Relaxed structures from a DFT study of interstitial Co in ZrO2 (P21/c)

They can include metastable forms and reference structures, such as a clean host or a free molecule. Learned potentials proposed many of the starting structures, and made any amorphous part.

A periodic cell (CoO48Zr24, charge +3, atomic moments summing to 2 μB), relaxed in r2SCAN:
73
Lattice="6.0144 -5.2253 -5.2696 6.0144 5.2253 -5.2696 3.4302 0 10.5104" pbc="T T T"
O 8.512 0.913 -7.062
Zr 10.185 -0.223 -6.748
O 9.048 -1.773 -6.067
O 10.921 1.267 -5.355
O 6.278 -1.269 -5.195
O 11.412 -1.28 -5.16
O 6.269 3.99 -5.135
O 8.137 -3.644 -4.481
O 8.152 1.779 -4.479
Zr 9.914 -2.378 -4.159
Zr 9.925 2.739 -4.154
Zr 7.014 0.223 -3.803
Zr 12.112 0.196 -3.738
Zr 6.641 -5.013 -3.584
O 8.691 -0.903 -3.488
O 5.408 1.343 -2.793
O 5.237 -3.837 -2.676
O 10.518 1.32 -2.746
O 5.95 -1.394 -2.61
O 11.01 -1.359 -2.531
O 5.776 3.881 -2.49
O 7.644 -4.389 -1.843
O 7.671 0.832 -1.839
O 12.843 0.873 -1.828
Zr 4.546 -0.215 -1.704
O 2.571 0.811 -1.656
Zr 14.55 -0.214 -1.551
Zr 9.42 -0.234 -1.53
Zr 6.53 -2.843 -1.08
Zr 6.54 2.397 -1.114
O 8.256 3.473 -0.911
O 8.258 -1.774 -0.839
O 3.048 -1.567 -0.787
O 4.894 1.228 -0.139
O 10.062 1.268 -0.136
Co 2.607 0.011 0.004
O 5.429 -1.292 0.051
O 10.565 -1.268 0.098
O 7.26 -3.497 0.81
O 7.227 1.763 0.79
O 12.378 1.764 0.793
Zr 8.989 -2.394 1.085
Zr 8.982 2.823 1.072
Zr 6.079 0.21 1.511
Zr 11.208 0.233 1.492
O 2.606 -0.803 1.647
O 7.789 -0.872 1.784
O 12.953 -0.839 1.804
O 7.827 4.355 1.795
O 9.702 -3.878 2.526
O 4.469 1.337 2.501
O 9.62 1.358 2.492
O 4.913 -1.349 2.702
O 10.113 -1.321 2.708
O 10.146 3.888 2.735
O 6.789 0.868 3.432
Zr 3.413 -0.174 3.731
Zr 8.52 -0.198 3.698
Zr 5.627 -2.833 4.146
Zr 10.71 -2.742 4.112
Zr 10.717 2.383 4.123
Zr 5.631 2.399 4.158
O 7.353 -1.729 4.42
O 7.38 3.463 4.439
O 4.056 1.254 5.141
O 9.222 1.278 5.118
O 9.192 -3.938 5.175
O 4.542 -1.257 5.36
O 6.358 1.74 6.136
Zr 8.09 -2.386 6.306
Zr 8.069 2.824 6.342
Zr 5.184 0.169 6.772
O 6.967 -0.848 7.077

A periodic cell (CoO48Zr24, charge +1), relaxed in r2SCAN:
73
Lattice="6.0144 -5.2253 -5.2696 6.0144 5.2253 -5.2696 3.4302 0 10.5104" pbc="T T T"
O 8.495 0.879 -7.061
Zr 10.205 -0.218 -6.763
Zr 7.293 -2.826 -6.365
Zr 7.304 2.396 -6.371
O 9.058 -1.782 -6.097
O 10.91 1.276 -5.37
O 6.265 -1.288 -5.181
O 11.403 -1.26 -5.165
O 6.169 3.927 -5.14
O 8.125 -3.589 -4.48
O 8.116 1.765 -4.464
Zr 9.867 -2.407 -4.187
Zr 9.876 2.814 -4.187
Zr 6.962 0.213 -3.787
Zr 6.72 -5.034 -3.653
Zr 12.075 0.212 -3.749
O 8.67 -0.898 -3.495
O 5.381 1.348 -2.784
O 10.495 1.343 -2.763
O 5.249 -3.848 -2.701
O 5.902 -1.375 -2.575
O 10.982 -1.359 -2.54
O 5.775 3.88 -2.499
O 7.634 -4.375 -1.831
O 7.673 0.849 -1.844
O 12.809 0.861 -1.822
O 2.543 0.806 -1.728
Zr 4.433 -0.18 -1.614
Zr 9.409 -0.231 -1.547
Zr 14.529 -0.227 -1.545
Zr 6.495 -2.836 -1.101
Zr 6.536 2.407 -1.125
O 8.256 3.492 -0.874
O 8.239 -1.764 -0.841
O 3.054 -1.684 -0.832
O 5.007 1.298 -0.149
O 10.054 1.265 -0.14
Co 2.544 -0.039 -0.024
O 5.442 -1.276 0.071
O 10.548 -1.27 0.095
O 7.239 -3.485 0.815
O 7.27 1.757 0.802
O 12.356 1.768 0.806
Zr 8.978 -2.4 1.087
Zr 8.986 2.836 1.082
Zr 6.077 0.223 1.498
Zr 11.193 0.225 1.502
O 2.584 -0.837 1.706
O 7.793 -0.868 1.782
O 12.938 -0.845 1.793
O 7.798 4.357 1.796
O 9.658 -3.891 2.524
O 4.472 1.336 2.489
O 9.619 1.352 2.497
O 4.927 -1.34 2.703
O 10.11 -1.348 2.719
O 10.118 3.883 2.731
O 6.789 0.861 3.433
Zr 3.39 -0.183 3.709
Zr 8.529 -0.219 3.706
Zr 5.61 -2.83 4.139
Zr 5.608 2.388 4.144
O 7.352 -1.749 4.409
O 7.329 3.462 4.422
O 4.028 1.255 5.132
O 9.196 1.251 5.124
O 9.143 -3.954 5.165
O 4.548 -1.259 5.356
O 6.329 1.743 6.104
Zr 8.086 -2.389 6.333
Zr 8.057 2.817 6.348
Zr 5.186 0.179 6.779
O 6.965 -0.834 7.046

A periodic cell (CoO48Zr24, charge +1, atomic moments summing to 2 μB), relaxed in r2SCAN:
73
Lattice="6.0144 -5.2253 -5.2696 6.0144 5.2253 -5.2696 3.4302 0 10.5104" pbc="T T T"
O 8.491 0.843 -7.069
Zr 10.211 -0.226 -6.762
Zr 7.31 -2.812 -6.375
Zr 7.327 2.373 -6.397
O 9.061 -1.768 -6.082
O 10.91 1.261 -5.361
O 6.264 -1.269 -5.192
O 11.4 -1.273 -5.154
O 6.255 3.965 -5.147
O 8.11 1.758 -4.476
O 8.078 -3.51 -4.427
Zr 9.845 -2.386 -4.163
Zr 9.859 2.804 -4.179
Zr 6.96 0.218 -3.79
Zr 12.074 0.209 -3.742
Zr 6.744 -5.015 -3.602
O 8.677 -0.86 -3.485
O 5.378 1.346 -2.791
O 10.491 1.343 -2.756
O 5.253 -3.849 -2.693
O 5.902 -1.378 -2.588
O 10.98 -1.353 -2.532
O 5.78 3.876 -2.493
O 7.628 -4.378 -1.785
O 2.566 0.879 -1.826
O 7.656 0.851 -1.831
O 12.811 0.855 -1.817
Zr 4.412 -0.209 -1.674
Zr 9.4 -0.223 -1.538
Zr 14.544 -0.219 -1.55
Zr 6.485 -2.829 -1.085
Zr 6.507 2.394 -1.105
O 3.09 -1.743 -0.873
O 8.232 -1.762 -0.842
O 8.226 3.478 -0.842
O 4.914 1.258 -0.142
O 10.053 1.265 -0.137
Co 2.549 -0.026 -0.017
O 5.417 -1.273 0.068
O 10.551 -1.271 0.091
O 7.229 -3.475 0.829
O 7.234 1.753 0.807
O 12.366 1.761 0.803
Zr 8.973 -2.399 1.084
Zr 8.975 2.831 1.085
Zr 6.061 0.215 1.505
Zr 11.203 0.215 1.493
O 2.572 -0.891 1.81
O 7.791 -0.863 1.776
O 12.952 -0.852 1.783
O 7.801 4.359 1.798
O 9.646 -3.888 2.516
O 4.457 1.333 2.495
O 9.623 1.346 2.487
O 4.94 -1.344 2.71
O 10.111 -1.35 2.711
O 10.134 3.886 2.729
O 6.788 0.86 3.429
Zr 3.385 -0.212 3.727
Zr 8.528 -0.217 3.698
Zr 5.615 -2.832 4.141
Zr 5.617 2.39 4.14
O 7.359 -1.757 4.397
O 7.361 3.465 4.417
O 4.038 1.261 5.137
O 9.202 1.265 5.11
O 9.167 -3.955 5.162
O 4.538 -1.265 5.356
O 6.361 1.749 6.07
Zr 8.099 -2.398 6.314
Zr 8.084 2.826 6.329
Zr 5.191 0.208 6.765
O 6.963 -0.843 7.007

A periodic cell (CoO48Zr24, charge -1), relaxed in r2SCAN:
73
Lattice="6.0144 -5.2253 -5.2696 6.0144 5.2253 -5.2696 3.4302 0 10.5104" pbc="T T T"
O 8.528 0.885 -7.114
Zr 10.243 -0.258 -6.784
Zr 7.365 -2.862 -6.372
Zr 7.356 2.404 -6.384
O 9.172 -1.931 -6.235
O 10.858 1.259 -5.337
O 11.617 -1.354 -5.237
O 6.26 -1.292 -5.164
O 6.278 3.964 -5.173
O 8.109 -3.471 -4.466
Co 9.408 0.364 -4.402
O 8.056 1.844 -4.391
Zr 9.911 -2.334 -4.259
Zr 6.889 0.196 -3.738
Zr 12.021 0.172 -3.738
O 8.565 -0.993 -3.417
O 5.347 -3.882 -2.723
O 5.323 1.342 -2.747
O 10.528 1.425 -2.676
O 5.862 3.867 -2.569
O 5.822 -1.357 -2.512
O 11.012 -1.344 -2.488
O 7.678 -4.351 -1.813
O 2.487 0.786 -1.801
O 7.693 0.825 -1.834
O 12.839 0.86 -1.823
Zr 14.556 -0.228 -1.563
Zr 4.262 -0.221 -1.528
Zr 9.426 -0.236 -1.522
Zr 6.52 2.387 -1.151
Zr 6.49 -2.844 -1.084
O 8.297 3.443 -0.881
O 3.105 -1.765 -0.825
O 8.219 -1.758 -0.821
O 4.948 1.241 -0.127
O 10.081 1.242 -0.105
O 5.435 -1.262 0.109
O 10.545 -1.293 0.11
O 7.223 -3.496 0.805
O 7.285 1.711 0.781
O 12.401 1.745 0.803
Zr 8.96 -2.41 1.097
Zr 3.85 -2.309 1.134
Zr 8.983 2.824 1.077
Zr 0.911 0.242 1.526
Zr 6.077 0.24 1.52
Zr 11.214 0.211 1.51
O 7.804 -0.88 1.804
O 12.948 -0.871 1.762
O 2.664 -0.798 1.8
O 7.8 4.321 1.8
O 9.637 -3.891 2.499
O 9.633 1.34 2.499
O 4.519 1.378 2.506
O 10.135 -1.354 2.73
O 10.137 3.865 2.719
O 4.995 -1.295 2.75
O 6.837 0.874 3.441
Zr 3.405 -0.197 3.726
Zr 8.564 -0.226 3.717
Zr 5.647 -2.824 4.165
Zr 5.638 2.384 4.155
O 7.382 -1.75 4.422
O 7.376 3.469 4.429
O 9.193 -3.97 5.138
O 4.057 1.262 5.144
O 9.211 1.262 5.115
O 4.56 -1.271 5.371
O 6.386 1.737 6.082
Zr 8.133 2.841 6.347
Zr 8.125 -2.411 6.355
Zr 5.21 0.207 6.78
O 6.952 -0.871 7.041

A periodic cell (CoO48Zr24, atomic moments summing to 1.1 μB), relaxed in r2SCAN:
73
Lattice="6.0144 -5.2253 -5.2696 6.0144 5.2253 -5.2696 3.4302 0 10.5104" pbc="T T T"
O 8.544 0.834 -7.028
Zr 10.325 -0.269 -6.833
Zr 7.366 -2.846 -6.366
Zr 7.354 2.398 -6.384
O 9.144 -1.825 -6.162
O 10.886 1.26 -5.384
O 6.254 -1.273 -5.153
O 11.599 -1.348 -5.244
O 6.279 3.968 -5.186
O 8.119 -3.472 -4.467
Co 9.438 0.404 -4.376
O 8.027 1.839 -4.37
Zr 9.908 -2.356 -4.23
Zr 12.065 0.164 -3.756
Zr 6.836 0.201 -3.704
O 8.549 -0.984 -3.422
O 10.448 1.341 -2.788
O 5.355 -3.886 -2.745
O 5.314 1.345 -2.739
O 5.879 3.857 -2.583
O 5.812 -1.357 -2.509
O 10.99 -1.348 -2.501
O 7.674 -4.36 -1.814
O 2.503 0.831 -1.806
O 7.675 0.807 -1.819
O 12.815 0.86 -1.838
Zr 14.565 -0.224 -1.565
Zr 9.41 -0.255 -1.497
Zr 4.254 -0.21 -1.526
Zr 6.498 -2.843 -1.095
Zr 6.533 2.381 -1.142
O 8.297 3.44 -0.879
O 3.09 -1.756 -0.821
O 8.226 -1.769 -0.816
O 10.09 1.242 -0.131
O 4.944 1.256 -0.122
O 5.429 -1.251 0.104
O 10.547 -1.288 0.121
O 7.224 -3.495 0.806
O 7.292 1.713 0.785
O 12.388 1.745 0.819
Zr 8.967 -2.416 1.106
Zr 3.843 -2.277 1.112
Zr 9.001 2.821 1.075
Zr 0.92 0.245 1.511
Zr 6.088 0.24 1.519
Zr 11.223 0.198 1.524
O 7.805 -0.884 1.808
O 12.965 -0.87 1.772
O 2.673 -0.79 1.796
O 7.812 4.319 1.796
O 9.637 -3.894 2.502
O 9.658 1.335 2.5
O 4.52 1.359 2.51
O 10.135 -1.356 2.738
O 4.989 -1.338 2.744
O 10.141 3.868 2.72
O 6.838 0.873 3.44
Zr 3.407 -0.199 3.731
Zr 8.556 -0.233 3.721
Zr 5.643 -2.839 4.151
Zr 5.64 2.383 4.154
O 7.365 -1.756 4.43
O 7.37 3.481 4.425
O 9.199 -3.959 5.13
O 4.058 1.263 5.146
O 9.204 1.265 5.121
O 4.564 -1.271 5.367
O 6.39 1.742 6.074
Zr 8.134 2.836 6.327
Zr 8.112 -2.406 6.352
Zr 5.214 0.212 6.776
O 6.949 -0.865 7.05

A periodic cell (CoO48Zr24, charge +2, atomic moments summing to 1 μB), relaxed in r2SCAN:
73
Lattice="6.0144 -5.2253 -5.2696 6.0144 5.2253 -5.2696 3.4302 0 10.5104" pbc="T T T"
O 8.517 0.896 -7.067
Zr 10.208 -0.22 -6.758
Zr 7.303 -2.78 -6.385
Zr 7.308 2.381 -6.384
O 9.061 -1.763 -6.077
O 10.92 1.272 -5.36
O 6.278 -1.273 -5.189
O 11.415 -1.271 -5.158
O 6.26 3.971 -5.139
O 8.129 -3.595 -4.474
O 8.138 1.764 -4.471
Zr 9.892 -2.381 -4.165
Zr 9.898 2.78 -4.165
Zr 6.992 0.218 -3.793
Zr 12.096 0.208 -3.74
Zr 6.702 -5.019 -3.604
O 8.685 -0.894 -3.484
O 5.397 1.345 -2.788
O 10.507 1.333 -2.751
O 5.258 -3.843 -2.688
O 5.928 -1.385 -2.594
O 11.002 -1.355 -2.531
O 5.788 3.878 -2.493
O 7.638 -4.387 -1.811
O 7.669 0.838 -1.833
O 12.832 0.864 -1.823
Zr 4.484 -0.209 -1.678
O 2.569 0.821 -1.711
Zr 9.418 -0.229 -1.533
Zr 14.549 -0.218 -1.549
Zr 6.515 -2.834 -1.082
Zr 6.535 2.398 -1.11
O 8.258 3.473 -0.889
O 8.254 -1.77 -0.838
O 3.054 -1.626 -0.803
O 4.921 1.251 -0.138
O 10.064 1.267 -0.134
Co 2.59 0.003 -0.004
O 5.43 -1.279 0.061
O 10.566 -1.268 0.096
O 7.251 -3.482 0.822
O 7.241 1.763 0.799
O 12.379 1.764 0.796
Zr 8.99 -2.395 1.088
Zr 8.986 2.828 1.078
Zr 6.081 0.217 1.51
Zr 11.211 0.228 1.494
O 2.605 -0.817 1.699
O 7.798 -0.865 1.782
O 12.958 -0.843 1.796
O 7.819 4.361 1.793
O 9.684 -3.883 2.524
O 4.474 1.339 2.5
O 9.628 1.354 2.492
O 4.931 -1.343 2.705
O 10.122 -1.333 2.712
O 10.142 3.886 2.733
O 6.797 0.864 3.435
Zr 3.405 -0.183 3.724
Zr 8.533 -0.21 3.701
Zr 5.625 -2.833 4.142
Zr 5.628 2.395 4.152
O 7.363 -1.744 4.408
O 7.372 3.462 4.431
O 4.051 1.256 5.139
O 9.217 1.27 5.118
O 9.187 -3.948 5.168
O 4.549 -1.258 5.361
O 6.359 1.747 6.116
Zr 8.102 -2.393 6.312
Zr 8.079 2.826 6.341
Zr 5.195 0.182 6.776
O 6.975 -0.845 7.044

A periodic cell (CoO48Zr24, charge +2, atomic moments summing to 2.9 μB), relaxed in r2SCAN:
73
Lattice="6.0144 -5.2253 -5.2696 6.0144 5.2253 -5.2696 3.4302 0 10.5104" pbc="T T T"
O 8.507 0.875 -7.069
Zr 10.202 -0.227 -6.752
Zr 7.297 -2.765 -6.395
Zr 7.327 2.387 -6.395
O 9.053 -1.763 -6.071
O 10.922 1.259 -5.353
O 6.277 -1.26 -5.197
O 11.404 -1.286 -5.153
O 6.311 3.998 -5.139
O 8.147 1.763 -4.478
O 8.095 -3.56 -4.44
Zr 9.873 -2.387 -4.154
Zr 9.903 2.764 -4.155
Zr 6.998 0.226 -3.799
Zr 12.097 0.197 -3.737
Zr 6.697 -5.005 -3.573
O 8.693 -0.875 -3.481
O 5.401 1.345 -2.793
O 5.25 -3.841 -2.679
O 10.512 1.328 -2.745
O 5.936 -1.387 -2.603
O 11.001 -1.357 -2.528
O 5.784 3.878 -2.487
O 7.64 -4.384 -1.797
O 7.667 0.843 -1.83
O 2.571 0.854 -1.767
O 12.833 0.859 -1.82
Zr 4.489 -0.222 -1.709
Zr 14.559 -0.212 -1.552
Zr 9.415 -0.227 -1.53
Zr 6.51 -2.835 -1.074
Zr 6.523 2.393 -1.103
O 8.239 3.472 -0.866
O 8.249 -1.767 -0.838
O 3.089 -1.664 -0.838
O 4.871 1.225 -0.14
O 10.063 1.267 -0.134
Co 2.591 0.002 -0.003
O 5.428 -1.284 0.064
O 10.566 -1.268 0.095
O 7.247 -3.483 0.827
O 7.22 1.759 0.8
O 12.382 1.764 0.798
Zr 8.984 -2.393 1.084
Zr 8.982 2.828 1.079
Zr 6.071 0.21 1.514
Zr 11.214 0.226 1.492
O 2.601 -0.855 1.756
O 7.797 -0.861 1.781
O 12.961 -0.846 1.792
O 7.819 4.357 1.797
O 9.673 -3.876 2.52
O 4.469 1.335 2.504
O 9.629 1.356 2.489
O 4.942 -1.35 2.71
O 10.117 -1.329 2.706
O 10.146 3.89 2.727
O 6.797 0.867 3.433
Zr 3.404 -0.203 3.73
Zr 8.532 -0.199 3.698
Zr 5.631 -2.834 4.146
Zr 5.633 2.396 4.152
O 7.368 -1.744 4.403
O 7.394 3.466 4.43
O 4.058 1.259 5.143
O 9.226 1.284 5.113
O 9.188 -3.943 5.166
O 4.542 -1.261 5.357
O 6.376 1.75 6.096
Zr 8.106 -2.392 6.304
Zr 8.092 2.831 6.333
Zr 5.196 0.201 6.77
O 6.974 -0.845 7.028

A periodic cell (CoO48Zr24, charge +4, atomic moments summing to 2.9 μB), relaxed in r2SCAN:
73
Lattice="6.0144 -5.2253 -5.2696 6.0144 5.2253 -5.2696 3.4302 0 10.5104" pbc="T T T"
O 8.504 0.896 -7.045
Zr 10.179 -0.239 -6.746
O 9.045 -1.811 -6.078
O 10.935 1.248 -5.355
O 11.402 -1.299 -5.163
O 6.264 -1.25 -5.194
O 6.321 4.026 -5.154
O 8.115 -3.648 -4.472
O 8.154 1.812 -4.471
Zr 9.957 2.705 -4.167
Zr 9.913 -2.385 -4.146
Zr 7.021 0.239 -3.805
Zr 12.119 0.18 -3.738
Zr 6.592 -4.983 -3.58
O 8.696 -0.894 -3.506
O 5.401 1.342 -2.781
O 5.216 -3.827 -2.664
O 10.528 1.311 -2.749
O 5.971 -1.402 -2.618
O 11.013 -1.36 -2.529
O 5.784 3.882 -2.499
O 7.65 -4.4 -1.873
O 7.666 0.828 -1.841
O 12.854 0.881 -1.834
Zr 4.596 -0.246 -1.703
Zr 14.556 -0.208 -1.559
O 2.52 0.775 -1.591
Zr 9.421 -0.232 -1.53
Zr 6.547 -2.853 -1.074
Zr 6.542 2.401 -1.112
O 8.25 3.478 -0.925
O 8.268 -1.781 -0.841
O 3.07 -1.572 -0.806
O 4.856 1.194 -0.124
O 10.06 1.268 -0.141
O 5.45 -1.312 0.047
Co 2.593 0.005 -0.005
O 10.569 -1.269 0.102
O 7.282 -3.522 0.795
O 7.211 1.759 0.783
O 12.364 1.777 0.8
Zr 8.99 -2.389 1.089
Zr 8.976 2.81 1.066
Zr 6.073 0.205 1.52
Zr 11.208 0.231 1.492
O 2.652 -0.773 1.58
O 7.776 -0.883 1.794
O 12.961 -0.832 1.804
O 7.832 4.347 1.798
O 9.731 -3.88 2.534
O 4.459 1.337 2.513
O 9.617 1.359 2.49
O 4.884 -1.346 2.696
O 10.101 -1.311 2.71
O 10.156 3.888 2.719
O 6.783 0.876 3.432
Zr 8.511 -0.182 3.699
Zr 3.424 -0.162 3.754
Zr 5.625 -2.838 4.141
Zr 10.673 -2.704 4.128
Zr 10.716 2.385 4.108
Zr 5.638 2.413 4.164
O 7.334 -1.706 4.434
O 7.402 3.465 4.446
O 4.066 1.255 5.149
O 9.228 1.297 5.123
O 9.168 -3.916 5.182
O 4.534 -1.257 5.352
O 6.366 1.743 6.153
Zr 8.069 -2.375 6.303
Zr 8.073 2.823 6.342
Zr 5.176 0.161 6.746
O 6.965 -0.829 7.105

A periodic cell (CoO48Zr24, charge +5, atomic moments summing to 2 μB), relaxed in r2SCAN:
73
Lattice="6.0144 -5.2253 -5.2696 6.0144 5.2253 -5.2696 3.4302 0 10.5104" pbc="T T T"
O 8.517 0.904 -7.034
Zr 10.202 -0.227 -6.753
Zr 7.326 2.42 -6.377
O 9.082 -1.809 -6.1
O 10.949 1.238 -5.34
O 11.42 -1.323 -5.161
O 6.273 -1.24 -5.208
O 6.281 4.008 -5.147
O 8.125 -3.577 -4.44
O 8.154 1.845 -4.435
Zr 9.966 2.722 -4.17
Zr 9.913 -2.372 -4.127
Zr 7.036 0.243 -3.807
Zr 12.105 0.167 -3.731
Zr 6.638 -5.006 -3.613
O 8.726 -0.845 -3.519
O 5.402 1.345 -2.758
O 5.25 -3.843 -2.679
O 10.533 1.321 -2.729
O 6.004 -1.423 -2.635
O 11.023 -1.344 -2.524
O 5.797 3.883 -2.507
O 7.643 -4.444 -1.832
O 7.634 0.784 -1.796
O 12.865 0.88 -1.815
Zr 4.624 -0.281 -1.723
O 2.519 0.776 -1.586
Zr 9.422 -0.225 -1.518
Zr 14.603 -0.198 -1.546
Zr 6.563 -2.864 -1.075
Zr 6.563 2.431 -1.12
O 8.279 3.431 -0.955
O 8.304 -1.821 -0.851
O 3.108 -1.538 -0.778
O 4.718 1.103 -0.054
O 10.055 1.265 -0.12
O 5.512 -1.333 0.045
Co 2.768 0.124 0.028
O 10.583 -1.263 0.104
O 7.293 -3.517 0.841
O 7.168 1.77 0.801
O 12.374 1.786 0.791
Zr 9.019 -2.397 1.098
Zr 8.987 2.799 1.076
Zr 6.057 0.179 1.538
Zr 11.219 0.234 1.499
O 2.695 -0.718 1.576
O 7.802 -0.862 1.783
O 12.979 -0.813 1.774
O 7.843 4.355 1.787
O 9.737 -3.87 2.542
O 9.622 1.371 2.503
O 4.477 1.356 2.558
O 4.905 -1.342 2.697
O 10.125 -1.303 2.707
O 10.167 3.893 2.723
O 6.8 0.871 3.459
Zr 8.556 -0.157 3.703
Zr 3.43 -0.152 3.753
Zr 5.603 -2.827 4.148
Zr 10.711 -2.697 4.13
Zr 5.616 2.42 4.177
O 7.347 -1.716 4.392
O 7.39 3.471 4.415
O 9.247 1.312 5.129
O 9.189 -3.918 5.177
O 4.066 1.245 5.173
O 4.536 -1.262 5.36
O 6.37 1.753 6.156
Zr 8.103 -2.398 6.297
Zr 8.096 2.817 6.349
Zr 5.191 0.165 6.761
O 6.993 -0.837 7.078

A periodic cell (CoO48Zr24, charge +5, atomic moments summing to 3.7 μB), relaxed in r2SCAN:
73
Lattice="6.0144 -5.2253 -5.2696 6.0144 5.2253 -5.2696 3.4302 0 10.5104" pbc="T T T"
O 8.526 0.914 -7.05
Zr 10.198 -0.23 -6.749
Zr 7.318 2.405 -6.389
O 9.063 -1.795 -6.075
O 10.953 1.244 -5.347
O 11.419 -1.315 -5.161
O 6.272 -1.242 -5.196
O 6.305 4.02 -5.145
O 8.165 1.826 -4.456
O 8.13 -3.606 -4.446
Zr 9.967 2.712 -4.167
Zr 9.915 -2.372 -4.128
Zr 7.036 0.244 -3.803
Zr 12.109 0.17 -3.733
Zr 6.626 -4.991 -3.596
O 8.714 -0.869 -3.497
O 5.409 1.345 -2.768
O 5.24 -3.838 -2.673
O 10.54 1.315 -2.736
O 5.997 -1.417 -2.625
O 11.023 -1.348 -2.521
O 5.795 3.885 -2.501
O 7.656 -4.418 -1.846
O 7.657 0.817 -1.811
O 12.877 0.891 -1.831
Zr 4.62 -0.269 -1.719
Zr 14.597 -0.2 -1.551
O 2.534 0.784 -1.584
Zr 9.424 -0.226 -1.52
Zr 6.558 -2.859 -1.076
Zr 6.547 2.42 -1.115
O 8.262 3.457 -0.927
O 8.285 -1.794 -0.832
O 3.097 -1.545 -0.789
O 4.773 1.146 -0.085
O 10.064 1.269 -0.127
Co 2.71 0.077 0.017
O 5.484 -1.322 0.05
O 10.581 -1.266 0.106
O 7.298 -3.525 0.827
O 7.19 1.757 0.796
O 12.389 1.767 0.782
Zr 9.018 -2.393 1.098
Zr 8.991 2.804 1.071
Zr 6.059 0.19 1.534
Zr 11.218 0.235 1.499
O 2.686 -0.744 1.58
O 7.786 -0.879 1.798
O 12.964 -0.839 1.796
O 7.837 4.342 1.8
O 9.749 -3.876 2.539
O 4.474 1.346 2.542
O 9.626 1.366 2.498
O 4.899 -1.342 2.701
O 10.115 -1.303 2.711
O 10.171 3.895 2.723
O 6.805 0.881 3.444
Zr 8.549 -0.164 3.709
Zr 3.432 -0.158 3.762
Zr 5.618 -2.833 4.146
Zr 10.702 -2.693 4.13
Zr 5.628 2.417 4.174
O 7.344 -1.705 4.41
O 7.395 3.482 4.433
O 9.247 1.31 5.128
O 9.196 -3.914 5.179
O 4.071 1.251 5.166
O 4.54 -1.261 5.357
O 6.381 1.742 6.145
Zr 8.101 -2.389 6.304
Zr 8.094 2.821 6.347
Zr 5.192 0.16 6.751
O 6.985 -0.84 7.088

A periodic cell (CoO48Zr24, charge +4, atomic moments summing to 2.9 μB), relaxed in r2SCAN:
73
Lattice="6.0144 -5.2253 -5.2696 6.0144 5.2253 -5.2696 3.4302 0 10.5104" pbc="T T T"
O 8.571 0.768 -7.107
Zr 10.379 -0.114 -6.818
Zr 7.443 2.354 -6.456
O 9.111 -1.882 -6.342
O 10.944 1.281 -5.391
O 6.404 4.015 -5.278
O 6.204 -1.284 -5.152
O 11.324 -1.283 -5.217
O 8.071 -3.432 -4.515
O 8.066 1.786 -4.477
Zr 5.028 2.873 -4.371
Zr 9.86 -2.47 -4.16
Zr 9.835 2.828 -4.172
Zr 6.967 0.184 -3.768
Zr 12.058 0.214 -3.773
O 8.67 -0.861 -3.59
O 10.47 1.331 -2.782
O 5.341 -3.871 -2.732
O 5.158 1.463 -2.731
O 10.954 -1.362 -2.556
Co 3.122 2.517 -2.633
O 5.893 3.923 -2.604
O 5.807 -1.314 -2.546
O 7.706 -4.322 -1.852
O 7.585 0.837 -1.874
O 12.787 0.832 -1.855
O 2.521 0.979 -1.827
Zr 9.384 -0.205 -1.576
Zr 14.51 -0.239 -1.621
Zr 4.313 -0.254 -1.511
Zr 6.518 -2.807 -1.113
Zr 6.487 2.406 -1.113
O 3.112 -1.761 -0.887
O 8.247 -1.742 -0.851
O 8.201 3.473 -0.856
O 10.029 1.231 -0.153
O 4.88 1.251 -0.111
O 5.417 -1.275 0.098
O 10.572 -1.293 0.078
O 7.256 -3.506 0.785
O 7.202 1.725 0.789
O 12.354 1.69 0.821
Zr 8.96 -2.416 1.068
Zr 8.932 2.776 1.057
Zr 0.96 0.241 1.544
Zr 6.052 0.186 1.523
Zr 11.143 0.195 1.473
O 12.946 -1.084 1.804
O 7.807 -0.871 1.799
O 2.68 -0.834 1.774
O 7.752 4.308 1.783
O 9.598 -3.932 2.529
O 4.485 1.348 2.512
O 9.652 1.297 2.479
O 4.972 -1.358 2.729
O 10.144 -1.418 2.719
O 10.112 3.844 2.666
O 6.788 0.867 3.505
Zr 3.392 -0.236 3.713
Zr 8.489 -0.228 3.695
Zr 5.608 -2.86 4.12
Zr 5.594 2.437 4.107
Zr 10.46 -2.861 4.263
O 7.356 -1.792 4.43
O 7.385 3.444 4.458
O 9.243 1.256 5.093
O 9.077 -4.013 5.19
O 4.133 1.249 5.156
O 4.506 -1.32 5.334
O 6.36 1.815 6.271
Zr 8.018 -2.392 6.381
Zr 5.084 0.07 6.749
O 6.881 -0.825 7.054
